Relaxed structures: Sn2GeSiO8

In Sn2GeSiO8, every Ge atom was replaced by Hf or Pb. Each began in the structure of Sn2GeSiO8, and the atoms and the lattice relaxed within its symmetry.

Sn2GeSiO8 (Cmm2), relaxed in r2SCAN:
{"group": "Cmm2", "cell": {"a": 6.389, "b": 6.405, "c": 5.997}, "sites": [["Ge", "2a", 0, 0, 0.4887], ["O", "4d", 0.1822, 0.5, 0.0286], ["O", "4d", 0.1953, 0.5, 0.4731], ["O", "4e", 0, 0.1859, 0.7329], ["O", "4e", 0, 0.2095, 0.2654], ["Si", "2b", 0, 0.5, 0.257], ["Sn", "2a", 0, 0, 0.0101], ["Sn", "2b", 0, 0.5, 0.7442]]}

Sn2HfSiO8 (Cmm2), relaxed in r2SCAN:
{"group": "Cmm2", "cell": {"a": 6.546, "b": 6.57, "c": 6.164}, "sites": [["Hf", "2a", 0, 0, 0.5127], ["O", "4d", 0.1932, 0, 0.247], ["O", "4d", 0.2217, 0, 0.7477], ["O", "4e", 0, 0.3153, 0.9733], ["O", "4e", 0, 0.3166, 0.5307], ["Si", "2b", 0, 0.5, 0.7511], ["Sn", "2a", 0, 0, 0.9881], ["Sn", "2b", 0, 0.5, 0.2505]]}

Sn2PbSiO8 (Cmm2), relaxed in PBEsol:
{"group": "Cmm2", "cell": {"a": 6.599, "b": 6.636, "c": 6.265}, "sites": [["O", "4d", 0.1956, 0, 0.2395], ["O", "4d", 0.2234, 0, 0.7603], ["O", "4e", 0, 0.3161, 0.9722], ["O", "4e", 0, 0.3246, 0.5281], ["Pb", "2a", 0, 0, 0.5108], ["Si", "2b", 0, 0.5, 0.7544], ["Sn", "2a", 0, 0, 0.988], ["Sn", "2b", 0, 0.5, 0.2465]]}

Sn2PbSiO8 (Cmm2), held on the lattice of Sn2GeSiO8, relaxed in r2SCAN:
{"group": "Cmm2", "cell": {"a": 6.389, "b": 6.406, "c": 5.997}, "sites": [["O", "4d", 0.1783, 0.5, 0.4721], ["O", "4d", 0.1869, 0.5, 0.0275], ["O", "4e", 0, 0.1975, 0.7601], ["O", "4e", 0, 0.2269, 0.2402], ["Pb", "2a", 0, 0, 0.489], ["Si", "2b", 0, 0.5, 0.2458], ["Sn", "2a", 0, 0, 0.0123], ["Sn", "2b", 0, 0.5, 0.7531]]}

Sn2PbSiO8 (Cmm2), held on the lattice of Sn2GeSiO8, relaxed in PBEsol:
{"group": "Cmm2", "cell": {"a": 6.406, "b": 6.422, "c": 6.019}, "sites": [["O", "4d", 0.178, 0.5, 0.4719], ["O", "4d", 0.1865, 0.5, 0.0276], ["O", "4e", 0, 0.1972, 0.76], ["O", "4e", 0, 0.2267, 0.2403], ["Pb", "2a", 0, 0, 0.489], ["Si", "2b", 0, 0.5, 0.2458], ["Sn", "2a", 0, 0, 0.0124], ["Sn", "2b", 0, 0.5, 0.7531]]}
